Relaxed structures: IrO2

In IrO2, one Ir atom in 8 was replaced by Sn or Bi. All runs used one cell of 24 atoms, in which the atoms and the lattice relaxed.

Sn substituting for Ir in IrO2 (P42/mnm), 1 in 8, relaxed in PBEsol (VASP):
{"group": "Immm", "cell": {"a": 6.385, "b": 6.397, "c": 12.71}, "sites": [["Ir", "2b", 0, 0.5, 0.5], ["Ir", "4i", 0, 0, 0.1261], ["Ir", "4i", 0, 0, 0.3741], ["Ir", "4j", 0, 0.5, 0.2519], ["O", "4e", 0.1905, 0, 0], ["O", "4f", 0.1843, 0, 0.5], ["O", "8l", 0, 0.3065, 0.129], ["O", "8l", 0, 0.3073, 0.3758], ["O", "8m", 0.1916, 0, 0.2491], ["Sn", "2d", 0, 0.5, 0]]}
